Relaxed structures: NiTi2S2Se2

A uniaxial stress strained NiTi2S2Se2 along [100]. Positive strain is tensile. Indices refer to the conventional cell of the ordered crystal (Cm). The atoms and the rest of the lattice relaxed, so that the only stress is the imposed one.

NiTi2S2Se2 (Cm), -1% uniaxial strain along [100], relaxed in PBEsol (VASP):
{"group": "Cm", "cell": {"a": 12.692, "b": 3.427, "c": 5.91, "beta": 117.07}, "sites": [["Ni", "2a", 0.4945, 0.5, 0.0282], ["S", "2a", 0.1227, 0, 0.4515], ["S", "2a", 0.3754, 0, 0.0395], ["Se", "2a", 0.1139, 0.5, 0.9448], ["Se", "2a", 0.3925, 0.5, 0.5489], ["Ti", "2a", 0.2482, 0.5, 0.7324], ["Ti", "2a", 0.2528, 0, 0.2547]]}

NiTi2S2Se2 (Cm), -2% uniaxial strain along [100], relaxed in PBEsol (VASP):
{"group": "Cm", "cell": {"a": 12.563, "b": 3.434, "c": 5.918, "beta": 116.82}, "sites": [["Ni", "2a", 0.4949, 0.5, 0.0289], ["S", "2a", 0.1218, 0, 0.4526], ["S", "2a", 0.3753, 0, 0.0379], ["Se", "2a", 0.1139, 0.5, 0.9463], ["Se", "2a", 0.3932, 0.5, 0.5474], ["Ti", "2a", 0.2479, 0.5, 0.7314], ["Ti", "2a", 0.253, 0, 0.2554]]}

NiTi2S2Se2 (Cm), -3% uniaxial strain along [100], relaxed in PBEsol (VASP):
{"group": "Cm", "cell": {"a": 12.435, "b": 3.442, "c": 5.928, "beta": 116.59}, "sites": [["Ni", "2a", 0.4952, 0.5, 0.0295], ["S", "2a", 0.1209, 0, 0.4536], ["S", "2a", 0.3752, 0, 0.0363], ["Se", "2a", 0.114, 0.5, 0.9479], ["Se", "2a", 0.3939, 0.5, 0.546], ["Ti", "2a", 0.2476, 0.5, 0.7302], ["Ti", "2a", 0.2532, 0, 0.2565]]}

NiTi2S2Se2 (Cm), -3% uniaxial strain along [100], other dimensions held, relaxed in PBEsol (VASP):
{"group": "Cm", "cell": {"a": 12.436, "b": 3.42, "c": 5.868, "beta": 116.62}, "sites": [["Ni", "2a", 0.495, 0.5, 0.0285], ["S", "2a", 0.1205, 0, 0.4538], ["S", "2a", 0.3758, 0, 0.0384], ["Se", "2a", 0.1134, 0.5, 0.9458], ["Se", "2a", 0.3945, 0.5, 0.5464], ["Ti", "2a", 0.2479, 0.5, 0.7311], ["Ti", "2a", 0.253, 0, 0.256]]}
